Crystal record: MnFeCoPt (Pmm2)

MnFeCoPt was derived from MnFeCoNi (Pmm2; itself made from NiFe by substitution) by replacing Ni by Pt.

GPAW relaxed the cell in PBEsol, with GPAW's PBE PAW data sets, plane waves to 650 eV, Gaussian smearing of 0.1 eV. That geometry also served for SCAN (VASP).

Computing times, on virtual CPUs of a shared server
Method | k-points | One run
PBEsol (GPAW) | 9×9×8 | 5.7 min on 8 CPUs
SCAN (VASP) | 9×9×8 | not given
One run is the wall time to compute the 8-atom cell from scratch, at fixed geometry with those k-points, plus any analysis of its bands, orbitals and charges, which differs between methods.

The density of states is a broadened average over interpolated bands, and can be 20% or more from the value at the Fermi level itself. The formation energy's elemental references include antiferromagnetic fcc Mn. Bulk MnFeCoPt was computed with one antiparallel order, which can lower its symmetry. At its relaxed geometry under PBEsol, the parallel order ends about 140 meV per magnetic atom higher, and no other order was tried.

Property | PBEsol | SCAN
Formation energy (eV/atom) | −0.090 | n/a
Spin moment per atom (μB) | 0.00 | 0.20
Volume per atom (Å³) | 12.07 | n/a
Density of states within 0.4 eV of E_F (states/eV per atom) | 1.07 | 0.60

It has no band gap in PBEsol, and the states at the Fermi level are mainly Co d, Fe d and Mn d. The machine-learned potential PET-OMat-S has no result, as it relaxes the crystal to another structure.

The crystal is orthorhombic (Pmm2). Its 8-atom cell in POSCAR format:
MnFeCoPt
1.0
-2.626 0 3.5238
-2.626 0 -3.5238
0 -5.217 0
Mn Fe Co Pt
2 2 2 2
Direct
0 0 0.477
0.5 0.5 0.477
0 0 0.0235
0.5 0.5 0.0235
0.5 0 0.2491
0 0.5 0.2491
0.5 0 0.7504
0 0.5 0.7504